Relaxed structures: TiS2

In TiS2, one S atom in 18 was replaced by F or Si. All runs used one cell of 27 atoms, in which the atoms and the lattice relaxed.

F substituting for S in TiS2 (P-3m1), 1 in 18, relaxed in r2SCAN+rVV10 (our DFT code):
{"group": "R3m", "cell": {"a": 10.152, "c": 17.332}, "sites": [["F", "3a", 0, 0, 0.937], ["S", "3a", 0, 0, 0.3088], ["S", "3a", 0, 0, 0.6385], ["S", "9b", 0.2202, 0.1101, 0.1427], ["S", "9b", 0.2211, 0.4423, 0.1427], ["S", "9b", 0.2212, 0.4424, 0.4726], ["S", "18c", 0.0012, 0.3277, 0.9721], ["Ti", "9b", 0.1054, 0.5527, 0.5518], ["Ti", "9b", 0.1089, 0.5544, 0.8951], ["Ti", "9b", 0.1109, 0.2218, 0.556]]}

F substituting for S in TiS2 (P-3m1), 1 in 18, relaxed in rVV10 (our DFT code):
{"group": "R3m", "cell": {"a": 10.249, "c": 17.29}, "sites": [["F", "3a", 0, 0, 0.938], ["S", "3a", 0, 0, 0.3101], ["S", "3a", 0, 0, 0.6395], ["S", "9b", 0.22, 0.11, 0.1415], ["S", "9b", 0.2212, 0.4423, 0.1416], ["S", "9b", 0.2212, 0.4424, 0.4715], ["S", "18c", 0.0012, 0.3276, 0.9733], ["Ti", "9b", 0.1047, 0.5523, 0.5514], ["Ti", "9b", 0.1085, 0.5543, 0.8956], ["Ti", "9b", 0.1108, 0.2216, 0.5558]]}

F substituting for S in TiS2 (P-3m1), 1 in 18, relaxed in LDA (CP2K):
{"group": "R3m", "cell": {"a": 9.887, "c": 16.51}, "sites": [["F", "3a", 0, 0, 0.9416], ["S", "3a", 0, 0, 0.3129], ["S", "3a", 0, 0, 0.6428], ["S", "9b", 0.2208, 0.1104, 0.1381], ["S", "9b", 0.2213, 0.4427, 0.1379], ["S", "9b", 0.2216, 0.4432, 0.4685], ["S", "18c", 0.0012, 0.3287, 0.9767], ["Ti", "9b", 0.1062, 0.5531, 0.553], ["Ti", "9b", 0.1096, 0.5548, 0.894], ["Ti", "9b", 0.111, 0.5555, 0.2227]]}

Si substituting for S in TiS2 (P-3m1), 1 in 18, relaxed in r2SCAN+rVV10 (our DFT code):
{"group": "R3m", "cell": {"a": 10.186, "c": 16.943}, "sites": [["S", "3a", 0, 0, 0.3054], ["S", "3a", 0, 0, 0.6372], ["S", "9b", 0.2064, 0.1032, 0.1308], ["S", "9b", 0.2195, 0.1097, 0.8047], ["S", "9b", 0.2216, 0.4431, 0.1381], ["S", "18c", 0.0017, 0.3279, 0.9703], ["Si", "3a", 0, 0, 0.0432], ["Ti", "9b", 0.0928, 0.5464, 0.5453], ["Ti", "9b", 0.1076, 0.5538, 0.8921], ["Ti", "9b", 0.1108, 0.2216, 0.5534]]}

Si substituting for S in TiS2 (P-3m1), 1 in 18, relaxed in rVV10 (our DFT code):
{"group": "R3m", "cell": {"a": 10.293, "c": 17.068}, "sites": [["S", "3a", 0, 0, 0.3063], ["S", "3a", 0, 0, 0.6378], ["S", "9b", 0.2065, 0.1032, 0.1312], ["S", "9b", 0.2193, 0.1097, 0.8044], ["S", "9b", 0.2215, 0.4431, 0.1378], ["S", "18c", 0.0016, 0.3272, 0.9706], ["Si", "3a", 0, 0, 0.0399], ["Ti", "9b", 0.0922, 0.5461, 0.5443], ["Ti", "9b", 0.1071, 0.5535, 0.8931], ["Ti", "9b", 0.1104, 0.2207, 0.5533]]}

Si substituting for S in TiS2 (P-3m1), 1 in 18, relaxed in LDA (CP2K):
{"group": "R3m", "cell": {"a": 9.873, "c": 16.21}, "sites": [["S", "3a", 0, 0, 0.3111], ["S", "3a", 0, 0, 0.6424], ["S", "9b", 0.2093, 0.1047, 0.1291], ["S", "9b", 0.2208, 0.1104, 0.7998], ["S", "9b", 0.2216, 0.4431, 0.1341], ["S", "18c", 0.0011, 0.3285, 0.9757], ["Si", "3a", 0, 0, 0.0225], ["Ti", "9b", 0.0996, 0.5498, 0.5477], ["Ti", "9b", 0.1093, 0.5547, 0.8917], ["Ti", "9b", 0.1109, 0.2219, 0.5542]]}
